Relaxed structures: WRh2Cu

The outermost plane of Cu on both faces of a (100) film of WRh2Cu was replaced by Co, Ni or Ag. The film has 16 atoms in its cell. They relaxed, at the in-plane lattice that an earlier step gave it.

A (100) film of WRh2Cu, about 8 Å thick ({110} on the underlying tetragonal axes), relaxed in PBEsol:
16
Lattice="7.2473 0 0 0 3.8546 0 0 0 18.7819" pbc="T T F"
Rh 1.982 0 6.494
Rh 5.266 0 6.494
Cu 0 1.927 6.516
W 3.624 1.927 6.666
W 0 0 8.323
Rh 1.824 1.927 8.425
Rh 5.423 1.927 8.425
Cu 3.624 0 8.5
Cu 0 1.927 10.282
Rh 1.799 0 10.357
Rh 5.448 0 10.357
W 3.624 1.927 10.459
W 0 0 12.116
Cu 3.624 0 12.266
Rh 1.642 1.927 12.288
Rh 5.605 1.927 12.288

A (100) film of WRh2Cu, about 8 Å thick ({110} on the underlying tetragonal axes), with Co for the outermost Cu, spin-polarized, relaxed in PBEsol:
16
Lattice="7.2473 0 0 0 3.8546 0 0 0 18.7949" pbc="T T F"
Rh 1.996 0 6.484
Rh 5.251 0 6.484
Co 0 1.927 6.672
W 3.624 1.927 6.676
W 0 0 8.236
Rh 1.85 1.927 8.432
Rh 5.397 1.927 8.432
Cu 3.624 0 8.515
Cu 0 1.927 10.28
Rh 1.773 0 10.363
Rh 5.474 0 10.363
W 3.624 1.927 10.559
W 0 0 12.119
Co 3.624 0 12.123
Rh 1.628 1.927 12.311
Rh 5.62 1.927 12.311

A (100) film of WRh2Cu, about 8 Å thick ({110} on the underlying tetragonal axes), with Ni for the outermost Cu, relaxed in PBEsol:
16
Lattice="7.2473 0 0 0 3.8546 0 0 0 18.7949" pbc="T T F"
Rh 1.992 0 6.494
Rh 5.255 0 6.494
Ni 0 1.927 6.642
W 3.624 1.927 6.678
W 0 0 8.272
Rh 1.84 1.927 8.439
Rh 5.407 1.927 8.439
Cu 3.624 0 8.511
Cu 0 1.927 10.284
Rh 1.784 0 10.356
Rh 5.464 0 10.356
W 3.624 1.927 10.523
W 0 0 12.117
Ni 3.624 0 12.153
Rh 1.631 1.927 12.3
Rh 5.616 1.927 12.3

A (100) film of WRh2Cu, about 8 Å thick ({110} on the underlying tetragonal axes), with Ag for the outermost Cu, relaxed in PBEsol:
16
Lattice="7.2473 0 0 0 3.8546 0 0 0 18.7949" pbc="T T F"
Ag 0 1.927 6.21
Rh 2.028 0 6.493
Rh 5.219 0 6.493
W 3.624 1.927 6.671
W 0 0 8.337
Rh 1.828 1.927 8.435
Rh 5.419 1.927 8.435
Cu 3.624 0 8.535
Cu 0 1.927 10.26
Rh 1.796 0 10.36
Rh 5.452 0 10.36
W 3.624 1.927 10.458
W 0 0 12.124
Rh 1.595 1.927 12.301
Rh 5.652 1.927 12.301
Ag 3.624 0 12.585
